In5Ga3S8 (C2)

In5Ga3S8 was modelled from In5Ga3Te8 (C2; itself made from InTe by substitution) by replacing Te by S.

We optimised the atoms and lattice with plane-wave PBEsol in VASP, keeping the symmetry. We then ran the hybrid HSE06@PBE (GPAW) and PBE (GPAW) on the result.

Computing times, on virtual CPUs of a shared server
Method | k-points | One run
PBEsol (VASP) | 5×5×2 | not given
PBE (GPAW) | 5×5×2 | 4.3 min on 4 CPUs
HSE06@PBE (GPAW) | 3×3×1 | 2 min on 4 CPUs
One run is the wall time to compute the 16-atom cell from scratch, at fixed geometry with those k-points, plus any analysis of its bands, orbitals and charges, which differs between methods.

The formation energy's elemental references include the S8 molecule. In PBE, the conduction edge lies off the points of symmetry and was only roughly located, which at times puts the electron mass 10% or more off. In PBEsol, the valence edge lies off the points of symmetry and was only roughly located, which at times puts the hole mass 10% or more off.

Monoclinic, C2 (No. 5), with a = 10.667 Å, b = 6.407 Å, c = 10.761 Å, β = 90.2°
Ga 4c (0.2468, 0.370, 0.2474), 2a (0, 0.540, 0)
In 4c (0.2498, 0.916, 0.2483), 2a (0, 0.038, 0), 2b (0, 0.532, 1/2), 2b (0, 0.032, 1/2)
S 4c (0.0040, 0.768, 0.1655), 4c (0.3335, 0.810, 0.0010), 4c (0.0038, 0.282, 0.6761), 4c (0.3231, 0.282, 0.5048)

Property | Method and value
Band gap (eV) | PBEsol gives 0.32, HSE06@PBE gives 0.76, PBE gives 0.38
Formation energy (eV/atom) | PBEsol gives −0.452
Volume per atom (Å³) | PBEsol gives 22.98
Harmonic-mean electron mass (m_e) | PBE gives 0.315
Harmonic-mean hole mass (m_e) | PBEsol gives 0.34, PBE gives 0.36

In PBEsol the gap is indirect; the valence edge is mainly S p and In s. The machine-learned potential SevenNet-l3i5 has no result, as it relaxes the crystal to another structure.